Computed properties of CsYNi4As4 (C2/m)

CsYNi4As4 was modelled from CsLaNi4As4 (C2/m; itself made from BaNi2As2 by substitution) by replacing La by Y.

We optimised the atoms and lattice with plane-wave PBEsol in VASP, keeping the symmetry. For comparison we relaxed it with the machine-learned potential MACE-MPA-0, rSCAN (GPAW) and PBE (Quantum ESPRESSO).

Computing times, on virtual CPUs of a shared server
Method | k-points | One run
PBEsol (VASP) | 8×8×4 | not given
PBE (Quantum ESPRESSO) | 8×8×4 | 4.8 min on 16 CPUs
rSCAN (GPAW) | 8×8×4 | not given
MACE-MPA-0 | n/a | under 1 s on 1 CPU
One run is the wall time to compute the 10-atom cell from scratch, at fixed geometry with those k-points, plus any analysis of its bands, orbitals and charges, which differs between methods.

An atom moved by 1.2 Å as the cell relaxed, so its bonds may not be those that it was built with. The cell's proportions changed by 60% as it relaxed. The density of states is a broadened average over interpolated bands, and can be 20% or more from the value at the Fermi level itself. The properties listed below are for a state with no moment on Ni.

The crystal is monoclinic (C2/m). Its primitive cell in POSCAR format:
CsYNi4As4
1.0
5.2568 -2.0108 -0.3994
5.2568 2.0108 -0.3994
-2.8519 0 9.6753
Ni As Cs Y
4 4 1 1
Direct
0.248 0.248 0.3918
0.7838 0.7838 0.2524
0.2162 0.2162 0.7476
0.752 0.752 0.6082
0.6266 0.6266 0.3594
0.3691 0.3691 0.2299
0.6309 0.6309 0.7701
0.3734 0.3734 0.6406
0 0 0
0 0 0.5

Property | Method and value
Formation energy (eV/atom) | PBEsol gives −0.528, MACE-MPA-0 gives −0.534, PBE gives −0.490
Volume per atom (Å³) | PBEsol gives 20.00, MACE-MPA-0 gives 21.07, rSCAN gives 20.75, PBE gives 21.45
Bulk modulus (GPa) | MACE-MPA-0 gives 44
Density of states at E_F (states/eV per atom) | PBEsol gives 0.61, rSCAN gives 0.59, PBE gives 0.65

It has no band gap in PBEsol, and the states at the Fermi level are mainly Ni d.

At 0 K, MACE-MPA-0 finds no imaginary vibration in a supercell of 40 atoms.